Relaxed structures: Cs2RbAsF6

A uniaxial stress strained Cs2RbAsF6 along [110]. Positive strain is tensile. Indices refer to the conventional cell of the ordered crystal (Fm-3m). The atoms and the rest of the lattice relaxed, so that the only stress is the imposed one.

Cs2RbAsF6 (Fm-3m), relaxed in mBEEF (VASP):
{"group": "Fm-3m", "cell": {"a": 9.522}, "sites": [["As", "4b", 0, 0, 0.5], ["Cs", "8c", 0.25, 0.25, 0.25], ["F", "24e", 0, 0, 0.2836], ["Rb", "4a", 0, 0, 0]]}

Cs2RbAsF6 (Fm-3m), relaxed in WC (SIESTA):
{"group": "Fm-3m", "cell": {"a": 9.44}, "sites": [["As", "4b", 0, 0, 0.5], ["Cs", "8c", 0.25, 0.25, 0.25], ["F", "24e", 0, 0, 0.2797], ["Rb", "4a", 0, 0, 0]]}

Cs2RbAsF6 (Fm-3m), -0.8% uniaxial strain along [110], relaxed in HSE06 (our DFT code):
{"group": "Immm", "cell": {"a": 6.671, "b": 6.761, "c": 9.516}, "sites": [["As", "2c", 0, 0, 0.5], ["Cs", "4j", 0, 0.5, 0.2485], ["F", "4i", 0, 0, 0.2839], ["F", "8n", 0.2178, 0.2149, 0.5], ["Rb", "2a", 0, 0, 0]]}

Cs2RbAsF6 (Fm-3m), -0.8% uniaxial strain along [110], relaxed in PBEsol (our DFT code):
{"group": "Immm", "cell": {"a": 6.591, "b": 6.685, "c": 9.401}, "sites": [["As", "2c", 0, 0, 0.5], ["Cs", "4j", 0, 0.5, 0.2481], ["F", "4i", 0, 0, 0.2813], ["F", "8n", 0.2206, 0.2172, 0.5], ["Rb", "2a", 0, 0, 0]]}

Cs2RbAsF6 (Fm-3m), +0.8% uniaxial strain along [110], relaxed in HSE06 (our DFT code):
{"group": "Immm", "cell": {"a": 6.688, "b": 6.779, "c": 9.504}, "sites": [["As", "2c", 0, 0, 0.5], ["Cs", "4j", 0, 0.5, 0.2485], ["F", "4i", 0, 0, 0.2838], ["F", "8n", 0.2175, 0.2145, 0.5], ["Rb", "2a", 0, 0, 0]]}

Cs2RbAsF6 (Fm-3m), +0.8% uniaxial strain along [110], relaxed in PBEsol (our DFT code):
{"group": "Immm", "cell": {"a": 6.605, "b": 6.697, "c": 9.392}, "sites": [["As", "2c", 0, 0, 0.5], ["Cs", "4j", 0, 0.5, 0.2484], ["F", "4i", 0, 0, 0.2812], ["F", "8n", 0.2202, 0.217, 0.5], ["Rb", "2a", 0, 0, 0]]}

Cs2RbAsF6 (Fm-3m), +0.8% uniaxial strain along [110], relaxed in r2SCAN (our DFT code):
{"group": "Immm", "cell": {"a": 6.632, "b": 6.722, "c": 9.426}, "sites": [["As", "2c", 0, 0, 0.5], ["Cs", "4j", 0, 0.5, 0.2489], ["F", "4i", 0, 0, 0.2819], ["F", "8n", 0.2194, 0.2166, 0.5], ["Rb", "2a", 0, 0, 0]]}

Cs2RbAsF6 (Fm-3m), +0.8% uniaxial strain along [110], relaxed in mBEEF (VASP):
{"group": "Immm", "cell": {"a": 6.7, "b": 6.787, "c": 9.515}, "sites": [["As", "2c", 0, 0, 0.5], ["Cs", "4j", 0, 0.5, 0.2493], ["F", "4i", 0, 0, 0.2836], ["F", "8n", 0.2174, 0.215, 0.5], ["Rb", "2a", 0, 0, 0]]}

Cs2RbAsF6 (Fm-3m), +1.6% uniaxial strain along [110], relaxed in HSE06 (our DFT code):
{"group": "Immm", "cell": {"a": 6.654, "b": 6.832, "c": 9.5}, "sites": [["As", "2c", 0, 0, 0.5], ["Cs", "4j", 0, 0.5, 0.2469], ["F", "4i", 0, 0, 0.2838], ["F", "8n", 0.2188, 0.2129, 0.5], ["Rb", "2a", 0, 0, 0]]}

Cs2RbAsF6 (Fm-3m), +1.6% uniaxial strain along [110], relaxed in PBEsol (our DFT code):
{"group": "Immm", "cell": {"a": 6.565, "b": 6.75, "c": 9.391}, "sites": [["As", "2c", 0, 0, 0.5], ["Cs", "4j", 0, 0.5, 0.2461], ["F", "4i", 0, 0, 0.2812], ["F", "8n", 0.2219, 0.2151, 0.5], ["Rb", "2a", 0, 0, 0]]}

Cs2RbAsF6 (Fm-3m), +1.6% uniaxial strain along [110], relaxed in r2SCAN (our DFT code):
{"group": "Immm", "cell": {"a": 6.597, "b": 6.775, "c": 9.422}, "sites": [["As", "2c", 0, 0, 0.5], ["Cs", "4j", 0, 0.5, 0.2479], ["F", "4i", 0, 0, 0.2819], ["F", "8n", 0.2206, 0.2151, 0.5], ["Rb", "2a", 0, 0, 0]]}

Cs2RbAsF6 (Fm-3m), +1.6% uniaxial strain along [110], relaxed in mBEEF (VASP):
{"group": "Immm", "cell": {"a": 6.668, "b": 6.841, "c": 9.508}, "sites": [["As", "2c", 0, 0, 0.5], ["Cs", "4j", 0, 0.5, 0.2486], ["F", "4i", 0, 0, 0.2835], ["F", "8n", 0.2184, 0.2137, 0.5], ["Rb", "2a", 0, 0, 0]]}

Cs2RbAsF6 (Fm-3m), +1.6% uniaxial strain along [110], relaxed in WC (SIESTA):
{"group": "Immm", "cell": {"a": 6.583, "b": 6.782, "c": 9.444}, "sites": [["As", "2c", 0, 0, 0.5], ["Cs", "4j", 0, 0.5, 0.2434], ["F", "4i", 0, 0, 0.2799], ["F", "8n", 0.2248, 0.2156, 0.5], ["Rb", "2a", 0, 0, 0]]}

Cs2RbAsF6 (Fm-3m), +1.6% uniaxial strain along [110], other dimensions held, relaxed in HSE06 (our DFT code):
{"group": "Immm", "cell": {"a": 6.725, "b": 6.832, "c": 9.51}, "sites": [["As", "2c", 0, 0, 0.5], ["Cs", "4j", 0, 0.5, 0.2478], ["F", "4i", 0, 0, 0.284], ["F", "8n", 0.217, 0.2133, 0.5], ["Rb", "2a", 0, 0, 0]]}

Cs2RbAsF6 (Fm-3m), +1.6% uniaxial strain along [110], other dimensions held, relaxed in PBEsol (our DFT code):
{"group": "Immm", "cell": {"a": 6.644, "b": 6.75, "c": 9.396}, "sites": [["As", "2c", 0, 0, 0.5], ["Cs", "4j", 0, 0.5, 0.2473], ["F", "4i", 0, 0, 0.2815], ["F", "8n", 0.2198, 0.2157, 0.5], ["Rb", "2a", 0, 0, 0]]}

Cs2RbAsF6 (Fm-3m), +1.6% uniaxial strain along [110], other dimensions held, relaxed in r2SCAN (our DFT code):
{"group": "Immm", "cell": {"a": 6.669, "b": 6.775, "c": 9.431}, "sites": [["As", "2c", 0, 0, 0.5], ["Cs", "4j", 0, 0.5, 0.2484], ["F", "4i", 0, 0, 0.2822], ["F", "8n", 0.2189, 0.2154, 0.5], ["Rb", "2a", 0, 0, 0]]}

Cs2RbAsF6 (Fm-3m), +1.6% uniaxial strain along [110], other dimensions held, relaxed in mBEEF (VASP):
{"group": "Immm", "cell": {"a": 6.733, "b": 6.841, "c": 9.522}, "sites": [["As", "2c", 0, 0, 0.5], ["Cs", "4j", 0, 0.5, 0.2488], ["F", "4i", 0, 0, 0.2838], ["F", "8n", 0.2169, 0.2139, 0.5], ["Rb", "2a", 0, 0, 0]]}
